Relaxed structures: NaF

Biaxial strain was applied to NaF in the (111) plane. Positive strain is tensile. The atoms and the rest of the lattice relaxed, so that the only stress is the imposed one.

NaF (Fm-3m), -0.75% biaxial strain in the (111) plane, relaxed in PBEsol (ABINIT):
{"group": "R-3m", "cell": {"a": 3.248, "c": 8.059}, "sites": [["F", "3b", 0, 0, 0.5], ["Na", "3a", 0, 0, 0]]}

NaF (Fm-3m), +0.75% biaxial strain in the (111) plane, relaxed in PBEsol (ABINIT):
{"group": "R-3m", "cell": {"a": 3.297, "c": 7.973}, "sites": [["F", "3b", 0, 0, 0.5], ["Na", "3a", 0, 0, 0]]}

NaF (Fm-3m), +1.5% biaxial strain in the (111) plane, relaxed in PBEsol (ABINIT):
{"group": "R-3m", "cell": {"a": 3.322, "c": 7.929}, "sites": [["F", "3b", 0, 0, 0.5], ["Na", "3a", 0, 0, 0]]}

NaF (Fm-3m), +1.5% biaxial strain in the (111) plane, other dimensions held, relaxed in PBEsol (ABINIT):
{"group": "R-3m", "cell": {"a": 3.322, "c": 8.016}, "sites": [["F", "3b", 0, 0, 0.5], ["Na", "3a", 0, 0, 0]]}
